Relaxed structures: CoNiGeSi

Films of CoNiGeSi with (010) faces were cut to different thicknesses. Each has the bulk's composition, and bare surfaces. Indices refer to the conventional cell of the ordered crystal (Pmc21). The in-plane lattice was held at the bulk's, and all atoms relaxed.

The (010) surface of CoNiGeSi (Pmc21), 5.9 Å film, relaxed in PBE (GPAW):
8
Lattice="5.2809 0 0 0 3.2771 0 0 0 18.1614" pbc="T T F"
Ni 2.708 0 6.808
Ge 4.332 1.639 7.128
Si 0.968 0 8.207
Co 2.554 1.639 8.772
Co 5.195 1.639 9.389
Si 3.608 0 9.955
Ge 1.691 1.639 11.034
Ni 0.068 0 11.353

The (010) surface of CoNiGeSi (Pmc21), 17.7 Å film, relaxed in PBE (GPAW):
24
Lattice="5.2809 0 0 0 3.2771 0 0 0 29.9738" pbc="T T F"
Ni 2.751 0 6.809
Ge 4.375 1.639 7.134
Si 1.037 0 8.253
Co 2.618 1.639 8.78
Co 5.207 1.639 9.396
Si 3.613 0 10.083
Ge 1.637 1.639 10.994
Ni 5.254 0 11.667
Ni 2.613 0 12.406
Ge 4.286 1.639 13.092
Si 0.992 0 14.036
Co 2.583 1.639 14.676
Co 5.223 1.639 15.298
Si 3.633 0 15.938
Ge 1.646 1.639 16.882
Ni 5.254 0 17.567
Ni 2.613 0 18.306
Ge 4.277 1.639 18.979
Si 0.973 0 19.891
Co 2.567 1.639 20.578
Co 5.259 1.639 21.194
Si 3.678 0 21.72
Ge 1.734 1.639 22.84
Ni 0.11 0 23.165
